Relaxed structures: GeS

In a sheet of GeS, one S atom in 16 was replaced by P, As or Te. All runs used one cell of 32 atoms, in which the atoms and the in-plane lattice relaxed.

P substituting for S in a sheet of GeS, 1 in 16, spin-polarized, relaxed in PBEsol (GPAW):
32
Lattice="-7.4382 7.9197 0 -7.4382 -7.9197 0 0 0 15.68" pbc="T T F"
S -6.509 -6.054 6.605
Ge -8.374 -4.346 6.63
S -6.483 -2.096 6.626
S -2.815 -2.096 6.626
Ge -12.087 -0.378 6.633
Ge -4.649 -0.408 6.623
S -10.227 1.866 6.605
Ge -8.362 3.573 6.63
S -10.207 -2.069 6.678
Ge -8.346 -0.366 6.673
Ge -0.952 -0.366 6.673
S -6.515 1.881 6.712
S -2.782 1.881 6.712
Ge -4.649 3.582 6.657
S -6.529 5.851 6.678
Ge -4.649 -4.303 6.759
Ge -6.453 -6.261 8.948
Ge -10.283 1.659 8.948
S -8.351 -4.056 9
Ge -6.472 -2.458 8.977
Ge -2.826 -2.458 8.977
Ge -10.216 -2.352 9.037
S -12.087 -0.074 8.988
S -8.354 -0.132 9.046
S -4.649 -0.137 8.991
S -0.944 -0.132 9.046
S -8.385 3.864 9
S -4.649 3.881 8.999
Ge -6.52 5.568 9.037
Ge -6.5 1.547 9.07
Ge -2.798 1.547 9.07
P -4.649 -4.174 9.225

As substituting for S in a sheet of GeS, 1 in 16, spin-polarized, relaxed in PBEsol (GPAW):
32
Lattice="-7.4629 7.9336 0 -7.4629 -7.9336 0 0 0 15.68" pbc="T T F"
S -6.529 -6.054 6.617
Ge -8.398 -4.359 6.619
S -6.511 -2.097 6.63
S -2.818 -2.097 6.63
Ge -12.127 -0.385 6.616
Ge -4.664 -0.411 6.616
S -10.263 1.88 6.617
Ge -8.393 3.574 6.619
Ge -4.664 3.57 6.639
S -10.253 -2.071 6.667
Ge -8.385 -0.368 6.667
Ge -0.944 -0.368 6.667
S -6.542 1.876 6.702
S -2.786 1.876 6.702
S -6.539 5.863 6.667
Ge -4.664 -4.309 6.802
Ge -6.478 -6.302 8.954
S -8.4 -4.05 8.982
Ge -10.263 -2.369 9.024
Ge -6.562 -2.405 8.979
Ge -2.767 -2.405 8.979
S -12.127 -0.08 8.972
S -8.379 -0.146 9.046
S -4.664 -0.126 8.978
S -0.95 -0.146 9.046
Ge -10.313 1.631 8.954
S -8.391 3.884 8.982
S -4.664 3.869 8.981
Ge -6.528 5.564 9.024
Ge -6.519 1.55 9.059
Ge -2.81 1.55 9.059
As -4.664 -4.169 9.384

Te substituting for S in a sheet of GeS, 1 in 16, relaxed in PBEsol (GPAW):
32
Lattice="-7.5382 8.0582 0 -7.5382 -8.0582 0 0 0 15.68" pbc="T T F"
Ge -8.494 -4.455 6.628
Ge -4.711 -0.477 6.642
Ge -12.25 -0.414 6.603
Ge -8.484 -0.428 6.594
Ge -0.939 -0.428 6.594
Ge -8.467 3.604 6.628
Ge -4.711 3.584 6.592
S -6.607 -6.108 6.668
S -10.384 -2.087 6.668
S -6.598 -2.141 6.709
S -2.825 -2.141 6.709
S -6.586 1.917 6.669
S -2.836 1.917 6.669
S -10.353 1.95 6.668
S -6.577 5.971 6.668
Ge -4.711 -4.433 6.783
S -8.465 -0.095 8.933
S -0.958 -0.095 8.933
S -4.711 3.933 8.944
Ge -6.603 -6.484 9
S -8.536 -4.104 8.981
Ge -10.397 -2.442 9.017
S -12.25 -0.056 8.958
S -4.711 -0.114 8.984
Ge -10.358 1.574 9
Ge -6.585 1.575 9.014
Ge -2.838 1.575 9.014
S -8.425 3.954 8.981
Ge -6.564 5.616 9.017
Ge -6.774 -2.322 9.066
Ge -2.648 -2.322 9.066
Te -4.711 -4.177 9.48
